Magnetic moments of Eu2Os3B5 (C2)

The starting structure is Materials Project mp-582389.

Method
VASP relaxed the atoms and the lattice in PBE+U, with PBE PAW potentials (B, Eu, Os), a 520 eV cutoff, Gaussian smearing of 0.1 eV, U = 6 eV on Eu f and 7×7×4 k-points along the computed cell's own vectors. The spins are collinear and spin–orbit coupling is left out, so no moment has an orbital part. An atom's moment is the part within a sphere round it, so the atoms' moments needn't add up to the cell's. In a test, a search of spin orders like the one below ended with antiparallel spins for three in four known antiferromagnets, and with parallel ones for seven in eight ferromagnets.

Computing times, on virtual CPUs of a shared Intel Xeon server
Method | k-points | Work | Runs | Total CPU time
PBE+U (VASP) | 7×7×4 | 1 cell of 10 atoms, relaxed | 8 | 38 h
A total includes any relaxation, mostly from another method's geometry, and further runs for band edges, spin states, other properties or references, whose cells and meshes can differ.

The PBE+U formation energy is against the pure elements, each relaxed by the same method, and has no fitted corrections. In a test on known compounds, such values lay typically 0.05 eV per atom from measured enthalpies, and over 0.18 in one case of ten. It doesn't show whether the crystal is stable against other compounds.

Structure
The crystal is monoclinic (C2). Its 10-atom cell in POSCAR format:
Eu2Os3B5
1.0
5.4111 -2.0431 0.0525
5.4111 2.0431 0.0525
-4.6164 0 6.5779
B Eu Os
5 2 3
Direct
0.2746 0.7254 0.5
0.6368 0.0708 0.6872
0.5361 0.5267 0.1219
0.9292 0.3632 0.3128
0.4733 0.4639 0.8781
0.9398 0.3864 0.7674
0.6136 0.0602 0.2326
0.4008 0.8687 0.406
0.9995 0.0005 0
0.1313 0.5992 0.594

Spin moments in μB, in the same order of atoms:
PBE+U: 0.00 0.00 0.00 0.00 0.00 6.70 6.70 −0.03 −0.07 −0.03

Results
Property | Method and value
Net spin moment of the 10-atom cell | PBE+U gives 14.03 μB
Formation energy | PBE+U gives −0.340 eV/atom
Volume | PBE+U gives 14.64 Å³ per atom

In PBE+U the state given has parallel spins, and no gap or one of under 0.1 eV. Its spins started with sizes of 7 μB on Eu. The crystal was first relaxed from a start with parallel spins, and two other patterns of signs were then tried at that geometry. The first state is the one given. The nearest other had antiparallel spins that cancel, and lay within 1 meV per atom of Eu of it, above or below. So small a difference leaves the true order open. The relaxation kept the symmetry of the atoms and their starting spins. Any distortions of under 0.02 Å were then averaged out.